Relaxed structures: MnSi2

In MnSi2, one Si atom in 16 was replaced by As or Sb. All runs used one cell of 24 atoms, in which the atoms and the lattice relaxed.

As substituting for Si in MnSi2 (I4/mcm), 1 in 16, relaxed in PBE:
{"group": "Imm2", "cell": {"a": 8.038, "b": 9.385, "c": 8.053}, "sites": [["As", "2a", 0, 0, 0.8554], ["Mn", "8e", 0.2481, 0.1259, 0.7504], ["Mn", "8e", 0.2499, 0.3751, 0.7484], ["Si", "2a", 0, 0, 0.1634], ["Si", "2b", 0, 0.5, 0.1571], ["Si", "2b", 0, 0.5, 0.8468], ["Si", "4c", 0.1515, 0.5, 0.5005], ["Si", "4c", 0.1537, 0, 0.4993], ["Si", "4d", 0, 0.2522, 0.3432], ["Si", "4d", 0, 0.257, 0.6468], ["Si", "8e", 0.1534, 0.2571, 0.0006]]}
